Relaxed structures: PbHgS2

In PbHgS2, every Hg atom was replaced by Mg or Zn. Each began in the structure of PbHgS2, and the atoms and the lattice relaxed within its symmetry.

PbHgS2 (P3m1), unstable to distortion according to a learned potential, relaxed in r2SCAN (VASP):
{"group": "P3m1", "cell": {"a": 4.213, "c": 7.947}, "sites": [["Hg", "1a", 0, 0, 0.4997], ["Pb", "1c", "2/3", "1/3", 0.0058], ["S", "1a", 0, 0, 0.8396], ["S", "1c", "2/3", "1/3", 0.4089]]}

PbHgS2 (P3m1), unstable to distortion according to a learned potential, relaxed in PBEsol+U (VASP):
{"group": "P3m1", "cell": {"a": 4.191, "c": 7.785}, "sites": [["Hg", "1a", 0, 0, 0.5007], ["Pb", "1c", "2/3", "1/3", 0.0086], ["S", "1a", 0, 0, 0.8388], ["S", "1c", "2/3", "1/3", 0.4059]]}

PbMgS2 (P3m1), unstable to distortion according to a learned potential, relaxed in PBEsol+U (VASP):
{"group": "P3m1", "cell": {"a": 4.082, "c": 7.691}, "sites": [["Mg", "1a", 0, 0, 0.5017], ["Pb", "1c", "2/3", "1/3", 0.0106], ["S", "1a", 0, 0, 0.8286], ["S", "1c", "2/3", "1/3", 0.4131]]}

PbZnS2 (P3m1), unstable to distortion according to a learned potential, relaxed in PBEsol+U (VASP):
{"group": "P3m1", "cell": {"a": 3.835, "c": 7.808}, "sites": [["Pb", "1c", "2/3", "1/3", 0.0087], ["S", "1a", 0, 0, 0.8113], ["S", "1c", "2/3", "1/3", 0.43], ["Zn", "1a", 0, 0, 0.504]]}
